Relaxed structures: RuAsP

In RuAsP, every P atom was replaced by N or Sb. Each began in the structure of RuAsP, and the atoms and the lattice relaxed within its symmetry.

RuAsP (Pmn21), relaxed in r2SCAN (VASP):
{"group": "Pmn2_1", "cell": {"a": 2.947, "b": 6.061, "c": 5.271}, "sites": [["As", "2a", 0, 0.1228, 0.8375], ["P", "2a", 0, 0.3837, 0.1711], ["Ru", "2a", 0, 0.7359, 0.9914]]}

RuAsP (Pmn21), relaxed in rev-vdW-DF2 (CP2K):
{"group": "Pmn2_1", "cell": {"a": 2.959, "b": 6.107, "c": 5.323}, "sites": [["As", "2a", 0, 0.1207, 0.8375], ["P", "2a", 0, 0.3859, 0.1717], ["Ru", "2a", 0, 0.7344, 0.9907]]}

RuAsSb (Pmn21), relaxed in PBEsol (VASP):
{"group": "Pmn2_1", "cell": {"a": 3.079, "b": 6.422, "c": 5.694}, "sites": [["As", "2a", 0, 0.1076, 0.818], ["Ru", "2a", 0, 0.7669, 0.01], ["Sb", "2a", 0, 0.3857, 0.172]]}

RuAsSb (Pmn21), relaxed in r2SCAN (VASP):
{"group": "Pmn2_1", "cell": {"a": 3.115, "b": 6.464, "c": 5.704}, "sites": [["As", "2a", 0, 0.1095, 0.818], ["Ru", "2a", 0, 0.7666, 0.0098], ["Sb", "2a", 0, 0.3843, 0.1722]]}

RuAsSb (Pmn21), relaxed in rev-vdW-DF2 (CP2K):
{"group": "Pmn2_1", "cell": {"a": 3.144, "b": 6.534, "c": 5.786}, "sites": [["As", "2a", 0, 0.1067, 0.8174], ["Ru", "2a", 0, 0.7678, 0.0111], ["Sb", "2a", 0, 0.3845, 0.1715]]}
